Relaxed structures: NiZnGa

In NiZnGa, every Zn atom was replaced by Mg, Al, Cu or Cd. Each began in the structure of NiZnGa, and the atoms and the lattice relaxed within its symmetry.

NiZnGa (Amm2), relaxed in PBEsol (our DFT code):
{"group": "Amm2", "cell": {"a": 4.114, "b": 5.144, "c": 8.276}, "sites": [["Ga", "2a", 0, 0, 0.2536], ["Ga", "2b", 0.5, 0, 0.984], ["Ni", "4d", 0, 0.2462, 0.9999], ["Zn", "2a", 0, 0, 0.7468], ["Zn", "2b", 0.5, 0, 0.5204]]}

NiZnGa (Amm2), relaxed in LDA (VASP):
{"group": "Amm2", "cell": {"a": 4.067, "b": 5.099, "c": 8.181}, "sites": [["Ga", "2a", 0, 0, 0.2536], ["Ga", "2b", 0.5, 0, 0.9836], ["Ni", "4d", 0, 0.2461, 0], ["Zn", "2a", 0, 0, 0.7468], ["Zn", "2b", 0.5, 0, 0.5208]]}

NiZnGa (Amm2), relaxed in r2SCAN+rVV10 (our DFT code):
{"group": "Amm2", "cell": {"a": 4.111, "b": 5.147, "c": 8.267}, "sites": [["Ga", "2a", 0, 0, 0.2537], ["Ga", "2b", 0.5, 0, 0.9876], ["Ni", "4d", 0, 0.246, 0.0001], ["Zn", "2a", 0, 0, 0.7469], ["Zn", "2b", 0.5, 0, 0.5163]]}

NiZnGa (Amm2), relaxed in HSE06 (our DFT code):
{"group": "Amm2", "cell": {"a": 4.161, "b": 5.215, "c": 8.292}, "sites": [["Ga", "2a", 0, 0, 0.2543], ["Ga", "2b", 0.5, 0, 0.9924], ["Ni", "4d", 0, 0.2445, 0.0002], ["Zn", "2a", 0, 0, 0.7467], ["Zn", "2b", 0.5, 0, 0.5109]]}

NiZnGa (Amm2), relaxed in HSE12s (our DFT code):
{"group": "Amm2", "cell": {"a": 4.134, "b": 5.275, "c": 8.216}, "sites": [["Ga", "2a", 0, 0, 0.2546], ["Ga", "2b", 0.5, 0, 0.997], ["Ni", "4d", 0, 0.2438, 0.0003], ["Zn", "2a", 0, 0, 0.7467], ["Zn", "2b", 0.5, 0, 0.5058]]}

NiMgGa (Amm2), relaxed in PBEsol (our DFT code):
{"group": "Amm2", "cell": {"a": 4.239, "b": 5.376, "c": 8.486}, "sites": [["Ga", "2a", 0, 0, 0.2546], ["Ga", "2b", 0.5, 0, 0.0226], ["Mg", "2a", 0, 0, 0.7495], ["Mg", "2b", 0.5, 0, 0.4717], ["Ni", "4d", 0, 0.2378, 0.0032]]}

NiMgGa (Amm2), relaxed in r2SCAN+rVV10 (our DFT code):
{"group": "Amm2", "cell": {"a": 4.236, "b": 5.363, "c": 8.486}, "sites": [["Ga", "2a", 0, 0, 0.2538], ["Ga", "2b", 0.5, 0, 0.0232], ["Mg", "2a", 0, 0, 0.7502], ["Mg", "2b", 0.5, 0, 0.4708], ["Ni", "4d", 0, 0.2386, 0.0034]]}

NiMgGa (Amm2), relaxed in HSE06 (our DFT code):
{"group": "Amm2", "cell": {"a": 4.249, "b": 5.42, "c": 8.494}, "sites": [["Ga", "2a", 0, 0, 0.2525], ["Ga", "2b", 0.5, 0, 0.0269], ["Mg", "2a", 0, 0, 0.75], ["Mg", "2b", 0.5, 0, 0.4701], ["Ni", "4d", 0, 0.2394, 0.0026]]}

NiMgGa (Amm2), relaxed in HSE12s (our DFT code):
{"group": "Amm2", "cell": {"a": 4.237, "b": 5.423, "c": 8.461}, "sites": [["Ga", "2a", 0, 0, 0.2514], ["Ga", "2b", 0.5, 0, 0.031], ["Mg", "2a", 0, 0, 0.7504], ["Mg", "2b", 0.5, 0, 0.4671], ["Ni", "4d", 0, 0.2401, 0.0024]]}

NiAlGa (Amm2), relaxed in PBEsol (our DFT code):
{"group": "Amm2", "cell": {"a": 4.13, "b": 5.216, "c": 8.246}, "sites": [["Al", "2a", 0, 0, 0.7522], ["Al", "2b", 0.5, 0, 0.5394], ["Ga", "2a", 0, 0, 0.2515], ["Ga", "2b", 0.5, 0, 0.9565], ["Ni", "4d", 0, 0.249, 0.5026]]}

NiAlGa (Amm2), relaxed in r2SCAN+rVV10 (our DFT code):
{"group": "Amm2", "cell": {"a": 4.132, "b": 5.199, "c": 8.251}, "sites": [["Al", "2a", 0, 0, 0.7522], ["Al", "2b", 0.5, 0, 0.5425], ["Ga", "2a", 0, 0, 0.2516], ["Ga", "2b", 0.5, 0, 0.953], ["Ni", "4d", 0, 0.2491, 0.5027]]}

NiAlGa (Amm2), relaxed in HSE06 (our DFT code):
{"group": "Amm2", "cell": {"a": 4.15, "b": 5.218, "c": 8.281}, "sites": [["Al", "2a", 0, 0, 0.7523], ["Al", "2b", 0.5, 0, 0.544], ["Ga", "2a", 0, 0, 0.2512], ["Ga", "2b", 0.5, 0, 0.9523], ["Ni", "4d", 0, 0.2483, 0.5025]]}

NiAlGa (Amm2), relaxed in HSE12s (our DFT code):
{"group": "Amm2", "cell": {"a": 4.135, "b": 5.224, "c": 8.253}, "sites": [["Al", "2a", 0, 0, 0.7523], ["Al", "2b", 0.5, 0, 0.5431], ["Ga", "2a", 0, 0, 0.2509], ["Ga", "2b", 0.5, 0, 0.9536], ["Ni", "4d", 0, 0.2481, 0.5024]]}

NiCuGa (Amm2), relaxed in PBEsol (our DFT code):
{"group": "Amm2", "cell": {"a": 4.03, "b": 4.977, "c": 8.261}, "sites": [["Cu", "2a", 0, 0, 0.7469], ["Cu", "2b", 0.5, 0, 0.5609], ["Ga", "2a", 0, 0, 0.252], ["Ga", "2b", 0.5, 0, 0.9459], ["Ni", "4d", 0, 0.249, 0.9995]]}

NiCuGa (Amm2), relaxed in r2SCAN+rVV10 (our DFT code):
{"group": "Amm2", "cell": {"a": 4.028, "b": 4.993, "c": 8.235}, "sites": [["Cu", "2a", 0, 0, 0.7466], ["Cu", "2b", 0.5, 0, 0.5555], ["Ga", "2a", 0, 0, 0.253], ["Ga", "2b", 0.5, 0, 0.9503], ["Ni", "4d", 0, 0.248, 0.9997]]}

NiCuGa (Amm2), relaxed in HSE06 (our DFT code):
{"group": "Amm2", "cell": {"a": 4.074, "b": 5.106, "c": 8.235}, "sites": [["Cu", "2a", 0, 0, 0.745], ["Cu", "2b", 0.5, 0, 0.541], ["Ga", "2a", 0, 0, 0.2581], ["Ga", "2b", 0.5, 0, 0.9595], ["Ni", "4d", 0, 0.2421, 0.0006]]}

NiCuGa (Amm2), relaxed in HSE12s (our DFT code):
{"group": "Amm2", "cell": {"a": 4.064, "b": 5.14, "c": 8.204}, "sites": [["Cu", "2a", 0, 0, 0.7446], ["Cu", "2b", 0.5, 0, 0.5337], ["Ga", "2a", 0, 0, 0.2601], ["Ga", "2b", 0.5, 0, 0.964], ["Ni", "4d", 0, 0.2398, 0.0012]]}

NiCdGa (Amm2), relaxed in PBEsol (our DFT code):
{"group": "Amm2", "cell": {"a": 4.239, "b": 5.513, "c": 8.566}, "sites": [["Cd", "2a", 0, 0, 0.7435], ["Cd", "2b", 0.5, 0, 0.4872], ["Ga", "2a", 0, 0, 0.258], ["Ga", "2b", 0.5, 0, 0.0111], ["Ni", "4d", 0, 0.2279, 0.0024]]}

NiCdGa (Amm2), relaxed in LDA (VASP):
{"group": "Amm2", "cell": {"a": 4.189, "b": 5.475, "c": 8.473}, "sites": [["Cd", "2a", 0, 0, 0.7432], ["Cd", "2b", 0.5, 0, 0.4867], ["Ga", "2a", 0, 0, 0.2583], ["Ga", "2b", 0.5, 0, 0.0112], ["Ni", "4d", 0, 0.2269, 0.0027]]}

NiCdGa (Amm2), relaxed in r2SCAN+rVV10 (our DFT code):
{"group": "Amm2", "cell": {"a": 4.234, "b": 5.525, "c": 8.57}, "sites": [["Cd", "2a", 0, 0, 0.7438], ["Cd", "2b", 0.5, 0, 0.4856], ["Ga", "2a", 0, 0, 0.2572], ["Ga", "2b", 0.5, 0, 0.013], ["Ni", "4d", 0, 0.2278, 0.0026]]}

NiCdGa (Amm2), relaxed in HSE06 (our DFT code):
{"group": "Amm2", "cell": {"a": 4.278, "b": 5.587, "c": 8.584}, "sites": [["Cd", "2a", 0, 0, 0.7438], ["Cd", "2b", 0.5, 0, 0.4841], ["Ga", "2a", 0, 0, 0.2564], ["Ga", "2b", 0.5, 0, 0.0152], ["Ni", "4d", 0, 0.2275, 0.0026]]}

NiCdGa (Amm2), relaxed in HSE12s (our DFT code):
{"group": "Amm2", "cell": {"a": 4.27, "b": 5.593, "c": 8.559}, "sites": [["Cd", "2a", 0, 0, 0.7439], ["Cd", "2b", 0.5, 0, 0.4823], ["Ga", "2a", 0, 0, 0.2556], ["Ga", "2b", 0.5, 0, 0.0175], ["Ni", "4d", 0, 0.2276, 0.0027]]}

NiAlGa (Amm2), held on the lattice of NiZnGa, relaxed in r2SCAN (our DFT code):
{"group": "Amm2", "cell": {"a": 4.131, "b": 5.159, "c": 8.306}, "sites": [["Al", "2a", 0, 0, 0.7521], ["Al", "2b", 0.5, 0, 0.5449], ["Ga", "2a", 0, 0, 0.2518], ["Ga", "2b", 0.5, 0, 0.9503], ["Ni", "4d", 0, 0.2492, 0.5028]]}

NiAlGa (Amm2), held on the lattice of NiZnGa, relaxed in PBEsol (our DFT code):
{"group": "Amm2", "cell": {"a": 4.114, "b": 5.144, "c": 8.276}, "sites": [["Al", "2a", 0, 0, 0.7521], ["Al", "2b", 0.5, 0, 0.5425], ["Ga", "2a", 0, 0, 0.2517], ["Ga", "2b", 0.5, 0, 0.953], ["Ni", "4d", 0, 0.2493, 0.5027]]}

NiAlGa (Amm2), held on the lattice of NiZnGa, relaxed in r2SCAN+rVV10 (our DFT code):
{"group": "Amm2", "cell": {"a": 4.111, "b": 5.148, "c": 8.267}, "sites": [["Al", "2a", 0, 0, 0.7522], ["Al", "2b", 0.5, 0, 0.5442], ["Ga", "2a", 0, 0, 0.2517], ["Ga", "2b", 0.5, 0, 0.9511], ["Ni", "4d", 0, 0.2493, 0.5028]]}

NiAlGa (Amm2), held on the lattice of NiZnGa, relaxed in HSE06 (our DFT code):
{"group": "Amm2", "cell": {"a": 4.16, "b": 5.218, "c": 8.29}, "sites": [["Al", "2a", 0, 0, 0.7523], ["Al", "2b", 0.5, 0, 0.5444], ["Ga", "2a", 0, 0, 0.2512], ["Ga", "2b", 0.5, 0, 0.9519], ["Ni", "4d", 0, 0.2483, 0.5025]]}

NiAlGa (Amm2), held on the lattice of NiZnGa, relaxed in HSE12s (our DFT code):
{"group": "Amm2", "cell": {"a": 4.134, "b": 5.274, "c": 8.217}, "sites": [["Al", "2a", 0, 0, 0.7524], ["Al", "2b", 0.5, 0, 0.541], ["Ga", "2a", 0, 0, 0.2507], ["Ga", "2b", 0.5, 0, 0.956], ["Ni", "4d", 0, 0.2479, 0.5023]]}
